Relaxed structures: TeAsCl

A uniaxial stress strained TeAsCl along [1-100]. Positive strain is tensile. Indices refer to the conventional cell of the ordered crystal (P63mc). The atoms and the rest of the lattice relaxed, so that the only stress is the imposed one.

TeAsCl (P63mc), relaxed in HSE06+D3 (VASP):
{"group": "P6_3mc", "cell": {"a": 3.87, "c": 12.376}, "sites": [["As", "2b", "1/3", "2/3", 0.9987], ["Cl", "2a", 0, 0, 0.1294], ["Te", "2b", "1/3", "2/3", 0.371]]}

TeAsCl (P63mc), -2.4% uniaxial strain along [1-100], relaxed in HSE06+D3 (VASP):
{"group": "Cmc2_1", "cell": {"a": 3.892, "b": 6.541, "c": 12.465}, "sites": [["As", "4a", 0, 0.3294, 0.0014], ["Cl", "4a", 0, 0.0085, 0.3703], ["Te", "4a", 0, 0.3344, 0.6293]]}

TeAsCl (P63mc), -2.4% uniaxial strain along [1-100], relaxed in rVV10 (our DFT code):
{"group": "Cmc2_1", "cell": {"a": 3.999, "b": 6.717, "c": 12.22}, "sites": [["As", "4a", 0, 0.3301, 0.0027], ["Cl", "4a", 0, 0.008, 0.3624], ["Te", "4a", 0, 0.3338, 0.6358]]}

TeAsCl (P63mc), -2.4% uniaxial strain along [1-100], relaxed in r2SCAN+D3(BJ) (our DFT code):
{"group": "Cmc2_1", "cell": {"a": 3.913, "b": 6.573, "c": 12.359}, "sites": [["As", "4a", 0, 0.3302, 0.002], ["Cl", "4a", 0, 0.0082, 0.3671], ["Te", "4a", 0, 0.3337, 0.6317]]}

TeAsCl (P63mc), -1.2% uniaxial strain along [1-100], relaxed in HSE06+D3 (VASP):
{"group": "Cmc2_1", "cell": {"a": 3.881, "b": 6.621, "c": 12.431}, "sites": [["As", "4a", 0, 0.3315, 0.0013], ["Cl", "4a", 0, 0.0042, 0.3705], ["Te", "4a", 0, 0.3338, 0.629]]}

TeAsCl (P63mc), -1.2% uniaxial strain along [1-100], relaxed in rVV10 (our DFT code):
{"group": "Cmc2_1", "cell": {"a": 3.986, "b": 6.8, "c": 12.174}, "sites": [["As", "4a", 0, 0.3318, 0.0027], ["Cl", "4a", 0, 0.0039, 0.3624], ["Te", "4a", 0, 0.3336, 0.6358]]}

TeAsCl (P63mc), -1.2% uniaxial strain along [1-100], relaxed in r2SCAN+D3(BJ) (our DFT code):
{"group": "Cmc2_1", "cell": {"a": 3.9, "b": 6.654, "c": 12.322}, "sites": [["As", "4a", 0, 0.3318, 0.002], ["Cl", "4a", 0, 0.004, 0.3673], ["Te", "4a", 0, 0.3336, 0.6316]]}

TeAsCl (P63mc), +1.2% uniaxial strain along [1-100], relaxed in HSE06+D3 (VASP):
{"group": "Cmc2_1", "cell": {"a": 3.86, "b": 6.782, "c": 12.344}, "sites": [["As", "4a", 0, 0.3345, 0.5013], ["Cl", "4a", 0, 0.0036, 0.3709], ["Te", "4a", 0, 0.3333, 0.1287]]}

TeAsCl (P63mc), +1.2% uniaxial strain along [1-100], relaxed in rVV10 (our DFT code):
{"group": "Cmc2_1", "cell": {"a": 3.962, "b": 6.965, "c": 12.07}, "sites": [["As", "4a", 0, 0.3347, 0.5028], ["Cl", "4a", 0, 0.0036, 0.3623], ["Te", "4a", 0, 0.3331, 0.1358]]}

TeAsCl (P63mc), +1.2% uniaxial strain along [1-100], relaxed in r2SCAN+D3(BJ) (our DFT code):
{"group": "Cmc2_1", "cell": {"a": 3.878, "b": 6.816, "c": 12.229}, "sites": [["As", "4a", 0, 0.3342, 0.502], ["Cl", "4a", 0, 0.0035, 0.3675], ["Te", "4a", 0, 0.3336, 0.1314]]}

TeAsCl (P63mc), +2.4% uniaxial strain along [1-100], relaxed in HSE06+D3 (VASP):
{"group": "Cmc2_1", "cell": {"a": 3.851, "b": 6.862, "c": 12.296}, "sites": [["As", "4a", 0, 0.3355, 0.5013], ["Cl", "4a", 0, 0.0072, 0.371], ["Te", "4a", 0, 0.3332, 0.1286]]}

TeAsCl (P63mc), +2.4% uniaxial strain along [1-100], relaxed in rVV10 (our DFT code):
{"group": "Cmc2_1", "cell": {"a": 3.952, "b": 7.047, "c": 12.012}, "sites": [["As", "4a", 0, 0.3361, 0.5029], ["Cl", "4a", 0, 0.007, 0.3622], ["Te", "4a", 0, 0.3328, 0.1358]]}

TeAsCl (P63mc), +2.4% uniaxial strain along [1-100], relaxed in r2SCAN+D3(BJ) (our DFT code):
{"group": "Cmc2_1", "cell": {"a": 3.868, "b": 6.897, "c": 12.177}, "sites": [["As", "4a", 0, 0.3355, 0.502], ["Cl", "4a", 0, 0.0071, 0.3676], ["Te", "4a", 0, 0.3333, 0.1313]]}

TeAsCl (P63mc), +2.4% uniaxial strain along [1-100], other dimensions held, relaxed in HSE06+D3 (VASP):
{"group": "Cmc2_1", "cell": {"a": 3.869, "b": 6.862, "c": 12.371}, "sites": [["As", "4a", 0, 0.3356, 0.5012], ["Cl", "4a", 0, 0.0062, 0.3721], ["Te", "4a", 0, 0.3328, 0.1276]]}

TeAsCl (P63mc), +2.4% uniaxial strain along [1-100], other dimensions held, relaxed in rVV10 (our DFT code):
{"group": "Cmc2_1", "cell": {"a": 3.973, "b": 7.047, "c": 12.124}, "sites": [["As", "4a", 0, 0.3355, 0.5026], ["Cl", "4a", 0, 0.0057, 0.3638], ["Te", "4a", 0, 0.333, 0.1345]]}

TeAsCl (P63mc), +2.4% uniaxial strain along [1-100], other dimensions held, relaxed in r2SCAN+D3(BJ) (our DFT code):
{"group": "Cmc2_1", "cell": {"a": 3.888, "b": 6.897, "c": 12.279}, "sites": [["As", "4a", 0, 0.3356, 0.5018], ["Cl", "4a", 0, 0.0061, 0.3689], ["Te", "4a", 0, 0.3329, 0.1301]]}
